Relaxed structures: Ga2AlN3

A uniaxial stress strained Ga2AlN3 along [110]. Positive strain is tensile. Indices refer to the conventional cell of the ordered crystal (I-4m2). On the cubic axes of the simpler crystal in which Al and Ga aren't told apart, [110] is of the type <100>. The atoms and the rest of the lattice relaxed, so that the only stress is the imposed one.

Ga2AlN3 (I-4m2), relaxed in r2SCAN (VASP):
{"group": "I-4m2", "cell": {"a": 3.156, "c": 13.354}, "sites": [["Al", "2a", 0, 0, 0], ["Ga", "4e", 0, 0, 0.3354], ["N", "2d", 0, 0.5, 0.75], ["N", "4f", 0, 0.5, 0.0785]]}

Ga2AlN3 (I-4m2), relaxed in LAK (VASP):
{"group": "I-4m2", "cell": {"a": 3.18, "c": 13.451}, "sites": [["Al", "2a", 0, 0, 0], ["Ga", "4e", 0, 0, 0.3358], ["N", "2d", 0, 0.5, 0.75], ["N", "4f", 0, 0.5, 0.0779]]}

Ga2AlN3 (I-4m2), relaxed in WC (SIESTA):
{"group": "I-4m2", "cell": {"a": 3.167, "c": 13.389}, "sites": [["Al", "2a", 0, 0, 0], ["Ga", "4e", 0, 0, 0.3352], ["N", "2d", 0, 0.5, 0.75], ["N", "4f", 0, 0.5, 0.0789]]}

Ga2AlN3 (I-4m2), -1.6% uniaxial strain along [110], relaxed in r2SCAN (VASP):
{"group": "F222", "cell": {"a": 4.392, "b": 4.487, "c": 13.434}, "sites": [["Al", "4a", 0, 0, 0], ["Ga", "8g", 0, 0, 0.3353], ["N", "4d", 0.25, 0.25, 0.75], ["N", "8h", 0.25, 0.25, 0.0786]]}

Ga2AlN3 (I-4m2), -1.6% uniaxial strain along [110], relaxed in PBEsol (VASP):
{"group": "F222", "cell": {"a": 4.39, "b": 4.487, "c": 13.416}, "sites": [["Al", "4a", 0, 0, 0], ["Ga", "8g", 0, 0, 0.3351], ["N", "4d", 0.25, 0.25, 0.75], ["N", "8h", 0.25, 0.25, 0.0792]]}

Ga2AlN3 (I-4m2), -1.6% uniaxial strain along [110], relaxed in LAK (VASP):
{"group": "F222", "cell": {"a": 4.426, "b": 4.517, "c": 13.537}, "sites": [["Al", "4a", 0, 0, 0], ["Ga", "8g", 0, 0, 0.3357], ["N", "4d", 0.25, 0.25, 0.75], ["N", "8h", 0.25, 0.25, 0.078]]}

Ga2AlN3 (I-4m2), -1.6% uniaxial strain along [110], relaxed in WC (SIESTA):
{"group": "F222", "cell": {"a": 4.407, "b": 4.504, "c": 13.467}, "sites": [["Al", "4a", 0, 0, 0], ["Ga", "8g", 0, 0, 0.3351], ["N", "4d", 0.25, 0.25, 0.75], ["N", "8h", 0.25, 0.25, 0.079]]}

Ga2AlN3 (I-4m2), -0.8% uniaxial strain along [110], relaxed in r2SCAN (VASP):
{"group": "F222", "cell": {"a": 4.427, "b": 4.475, "c": 13.394}, "sites": [["Al", "4a", 0, 0, 0], ["Ga", "8g", 0, 0, 0.3354], ["N", "4d", 0.25, 0.25, 0.75], ["N", "8h", 0.25, 0.25, 0.0785]]}

Ga2AlN3 (I-4m2), -0.8% uniaxial strain along [110], relaxed in PBEsol (VASP):
{"group": "F222", "cell": {"a": 4.426, "b": 4.474, "c": 13.376}, "sites": [["Al", "4a", 0, 0, 0], ["Ga", "8g", 0, 0, 0.3351], ["N", "4d", 0.25, 0.25, 0.75], ["N", "8h", 0.25, 0.25, 0.0792]]}

Ga2AlN3 (I-4m2), -0.8% uniaxial strain along [110], relaxed in LAK (VASP):
{"group": "F222", "cell": {"a": 4.461, "b": 4.505, "c": 13.497}, "sites": [["Al", "4a", 0, 0, 0], ["Ga", "8g", 0, 0, 0.3358], ["N", "4d", 0.25, 0.25, 0.75], ["N", "8h", 0.25, 0.25, 0.0779]]}

Ga2AlN3 (I-4m2), -0.8% uniaxial strain along [110], relaxed in WC (SIESTA):
{"group": "F222", "cell": {"a": 4.443, "b": 4.491, "c": 13.428}, "sites": [["Al", "4a", 0, 0, 0], ["Ga", "8g", 0, 0, 0.3352], ["N", "4d", 0.25, 0.25, 0.75], ["N", "8h", 0.25, 0.25, 0.0789]]}

Ga2AlN3 (I-4m2), +0.8% uniaxial strain along [110], relaxed in r2SCAN (VASP):
{"group": "F222", "cell": {"a": 4.451, "b": 4.499, "c": 13.315}, "sites": [["Al", "4a", 0, 0, 0], ["Ga", "8g", 0, 0, 0.3354], ["N", "4c", 0.25, 0.25, 0.25], ["N", "8h", 0.25, 0.25, 0.5785]]}

Ga2AlN3 (I-4m2), +0.8% uniaxial strain along [110], relaxed in PBEsol (VASP):
{"group": "F222", "cell": {"a": 4.45, "b": 4.497, "c": 13.299}, "sites": [["Al", "4a", 0, 0, 0], ["Ga", "8g", 0, 0, 0.3351], ["N", "4c", 0.25, 0.25, 0.25], ["N", "8h", 0.25, 0.25, 0.5791]]}

Ga2AlN3 (I-4m2), +0.8% uniaxial strain along [110], relaxed in LAK (VASP):
{"group": "F222", "cell": {"a": 4.484, "b": 4.533, "c": 13.41}, "sites": [["Al", "4a", 0, 0, 0], ["Ga", "8g", 0, 0, 0.3359], ["N", "4c", 0.25, 0.25, 0.25], ["N", "8h", 0.25, 0.25, 0.5778]]}

Ga2AlN3 (I-4m2), +0.8% uniaxial strain along [110], relaxed in WC (SIESTA):
{"group": "F222", "cell": {"a": 4.467, "b": 4.514, "c": 13.349}, "sites": [["Al", "4a", 0, 0, 0], ["Ga", "8g", 0, 0, 0.3352], ["N", "4c", 0.25, 0.25, 0.25], ["N", "8h", 0.25, 0.25, 0.5788]]}

Ga2AlN3 (I-4m2), +1.6% uniaxial strain along [110], relaxed in r2SCAN (VASP):
{"group": "F222", "cell": {"a": 4.44, "b": 4.534, "c": 13.28}, "sites": [["Al", "4a", 0, 0, 0], ["Ga", "8g", 0, 0, 0.3354], ["N", "4c", 0.25, 0.25, 0.25], ["N", "8h", 0.25, 0.25, 0.5784]]}

Ga2AlN3 (I-4m2), +1.6% uniaxial strain along [110], relaxed in PBEsol (VASP):
{"group": "F222", "cell": {"a": 4.438, "b": 4.533, "c": 13.261}, "sites": [["Al", "4a", 0, 0, 0], ["Ga", "8g", 0, 0, 0.3351], ["N", "4c", 0.25, 0.25, 0.25], ["N", "8h", 0.25, 0.25, 0.5791]]}

Ga2AlN3 (I-4m2), +1.6% uniaxial strain along [110], relaxed in LAK (VASP):
{"group": "F222", "cell": {"a": 4.474, "b": 4.569, "c": 13.372}, "sites": [["Al", "4a", 0, 0, 0], ["Ga", "8g", 0, 0, 0.336], ["N", "4c", 0.25, 0.25, 0.25], ["N", "8h", 0.25, 0.25, 0.5777]]}

Ga2AlN3 (I-4m2), +1.6% uniaxial strain along [110], relaxed in WC (SIESTA):
{"group": "F222", "cell": {"a": 4.456, "b": 4.55, "c": 13.31}, "sites": [["Al", "4a", 0, 0, 0], ["Ga", "8g", 0, 0, 0.3352], ["N", "4c", 0.25, 0.25, 0.25], ["N", "8h", 0.25, 0.25, 0.5788]]}

Ga2AlN3 (I-4m2), +1.6% uniaxial strain along [110], other dimensions held, relaxed in r2SCAN (VASP):
{"group": "F222", "cell": {"a": 4.463, "b": 4.534, "c": 13.353}, "sites": [["Al", "4a", 0, 0, 0], ["Ga", "8g", 0, 0, 0.3354], ["N", "4c", 0.25, 0.25, 0.25], ["N", "8h", 0.25, 0.25, 0.5785]]}

Ga2AlN3 (I-4m2), +1.6% uniaxial strain along [110], other dimensions held, relaxed in PBEsol (VASP):
{"group": "F222", "cell": {"a": 4.462, "b": 4.533, "c": 13.337}, "sites": [["Al", "4a", 0, 0, 0], ["Ga", "8g", 0, 0, 0.3351], ["N", "4c", 0.25, 0.25, 0.25], ["N", "8h", 0.25, 0.25, 0.5791]]}

Ga2AlN3 (I-4m2), +1.6% uniaxial strain along [110], other dimensions held, relaxed in LAK (VASP):
{"group": "F222", "cell": {"a": 4.497, "b": 4.569, "c": 13.448}, "sites": [["Al", "4a", 0, 0, 0], ["Ga", "8g", 0, 0, 0.336], ["N", "4c", 0.25, 0.25, 0.25], ["N", "8h", 0.25, 0.25, 0.5778]]}

Ga2AlN3 (I-4m2), +1.6% uniaxial strain along [110], other dimensions held, relaxed in WC (SIESTA):
{"group": "F222", "cell": {"a": 4.479, "b": 4.55, "c": 13.389}, "sites": [["Al", "4a", 0, 0, 0], ["Ga", "8g", 0, 0, 0.3352], ["N", "4c", 0.25, 0.25, 0.25], ["N", "8h", 0.25, 0.25, 0.5788]]}
